Relaxed structures: ZrMo2SiC4

Biaxial strain was applied to ZrMo2SiC4 in the (11-20) plane. Positive strain is tensile. Indices refer to the conventional cell of the ordered crystal (P3m1). The atoms and the rest of the lattice relaxed, so that the only stress is the imposed one.

ZrMo2SiC4 (P3m1), relaxed in PBEsol (VASP):
{"group": "P3m1", "cell": {"a": 3.417, "c": 10.031}, "sites": [["C", "1a", 0, 0, 0.7709], ["C", "1b", "1/3", "2/3", 0.0039], ["C", "1b", "1/3", "2/3", 0.4579], ["C", "1c", "2/3", "1/3", 0.2164], ["Mo", "1b", "1/3", "2/3", 0.2278], ["Mo", "1c", "2/3", "1/3", 0.428], ["Si", "1a", 0, 0, 0.9567], ["Zr", "1b", "1/3", "2/3", 0.6905]]}

ZrMo2SiC4 (P3m1), -0.5% biaxial strain in the (11-20) plane, relaxed in r2SCAN (VASP):
{"group": "Cm", "cell": {"a": 5.913, "b": 3.447, "c": 10.088, "beta": 90.0}, "sites": [["C", "2a", 0.1683, 0.5, 0.217], ["C", "2a", 0.3325, 0, 0.4599], ["C", "2a", 0.3331, 0, 0.0029], ["C", "2a", 0.4988, 0.5, 0.7711], ["Mo", "2a", 0.1675, 0.5, 0.4269], ["Mo", "2a", 0.3335, 0, 0.2268], ["Si", "2a", 0.4997, 0.5, 0.9548], ["Zr", "2a", 0.3333, 0, 0.6927]]}

ZrMo2SiC4 (P3m1), -0.5% biaxial strain in the (11-20) plane, relaxed in PBEsol (VASP):
{"group": "Cm", "cell": {"a": 5.888, "b": 3.433, "c": 9.979, "beta": 90.0}, "sites": [["C", "2a", 0.1685, 0.5, 0.2161], ["C", "2a", 0.3325, 0, 0.4581], ["C", "2a", 0.3333, 0, 0.0034], ["C", "2a", 0.4985, 0.5, 0.7706], ["Mo", "2a", 0.1675, 0.5, 0.4284], ["Mo", "2a", 0.3335, 0, 0.2277], ["Si", "2a", 0.4997, 0.5, 0.9568], ["Zr", "2a", 0.3331, 0, 0.6909]]}

ZrMo2SiC4 (P3m1), +0.5% biaxial strain in the (11-20) plane, relaxed in r2SCAN (VASP):
{"group": "Cm", "cell": {"a": 5.972, "b": 3.416, "c": 10.189, "beta": 90.0}, "sites": [["C", "2a", 0.1658, 0.5, 0.5404], ["C", "2a", 0.1664, 0.5, 0.9963], ["C", "2a", 0.3349, 0, 0.7825], ["C", "2a", 0.4989, 0.5, 0.2283], ["Mo", "2a", 0.1667, 0.5, 0.7732], ["Mo", "2a", 0.3341, 0, 0.574], ["Si", "2a", 0.4998, 0.5, 0.0453], ["Zr", "2a", 0.1667, 0.5, 0.3079]]}

ZrMo2SiC4 (P3m1), +0.5% biaxial strain in the (11-20) plane, relaxed in PBEsol (VASP):
{"group": "Cm", "cell": {"a": 5.947, "b": 3.4, "c": 10.08, "beta": 90.0}, "sites": [["C", "2a", 0.1657, 0.5, 0.5423], ["C", "2a", 0.1666, 0.5, 0.9957], ["C", "2a", 0.3352, 0, 0.7833], ["C", "2a", 0.4986, 0.5, 0.2289], ["Mo", "2a", 0.1668, 0.5, 0.7721], ["Mo", "2a", 0.3342, 0, 0.5725], ["Si", "2a", 0.4997, 0.5, 0.0434], ["Zr", "2a", 0.1665, 0.5, 0.3098]]}

ZrMo2SiC4 (P3m1), +1% biaxial strain in the (11-20) plane, relaxed in r2SCAN (VASP):
{"group": "Cm", "cell": {"a": 6.002, "b": 3.399, "c": 10.24, "beta": 90.0}, "sites": [["C", "2a", 0.1644, 0.5, 0.5406], ["C", "2a", 0.1661, 0.5, 0.996], ["C", "2a", 0.3369, 0, 0.7823], ["C", "2a", 0.4979, 0.5, 0.228], ["Mo", "2a", 0.1668, 0.5, 0.7732], ["Mo", "2a", 0.3348, 0, 0.5744], ["Si", "2a", 0.4997, 0.5, 0.0454], ["Zr", "2a", 0.1668, 0.5, 0.3081]]}

ZrMo2SiC4 (P3m1), +1% biaxial strain in the (11-20) plane, relaxed in PBEsol (VASP):
{"group": "Cm", "cell": {"a": 5.977, "b": 3.384, "c": 10.13, "beta": 90.0}, "sites": [["C", "2a", 0.1647, 0.5, 0.5423], ["C", "2a", 0.1664, 0.5, 0.9953], ["C", "2a", 0.337, 0, 0.7831], ["C", "2a", 0.4974, 0.5, 0.2286], ["Mo", "2a", 0.1669, 0.5, 0.7721], ["Mo", "2a", 0.335, 0, 0.573], ["Si", "2a", 0.4995, 0.5, 0.0435], ["Zr", "2a", 0.1664, 0.5, 0.3101]]}

ZrMo2SiC4 (P3m1), +1% biaxial strain in the (11-20) plane, other dimensions held, relaxed in r2SCAN (VASP):
{"group": "Cm", "cell": {"a": 6.002, "b": 3.431, "c": 10.24, "beta": 90.0}, "sites": [["C", "2a", 0.1657, 0.5, 0.5408], ["C", "2a", 0.1663, 0.5, 0.9961], ["C", "2a", 0.335, 0, 0.7818], ["C", "2a", 0.4989, 0.5, 0.2285], ["Mo", "2a", 0.1667, 0.5, 0.773], ["Mo", "2a", 0.3341, 0, 0.5743], ["Si", "2a", 0.4999, 0.5, 0.0457], ["Zr", "2a", 0.1667, 0.5, 0.3079]]}

ZrMo2SiC4 (P3m1), +1% biaxial strain in the (11-20) plane, other dimensions held, relaxed in PBEsol (VASP):
{"group": "Cm", "cell": {"a": 5.977, "b": 3.417, "c": 10.13, "beta": 90.0}, "sites": [["C", "2a", 0.1657, 0.5, 0.5427], ["C", "2a", 0.1665, 0.5, 0.9954], ["C", "2a", 0.3352, 0, 0.7825], ["C", "2a", 0.4987, 0.5, 0.2291], ["Mo", "2a", 0.1668, 0.5, 0.7719], ["Mo", "2a", 0.3342, 0, 0.5728], ["Si", "2a", 0.4998, 0.5, 0.0438], ["Zr", "2a", 0.1665, 0.5, 0.3099]]}
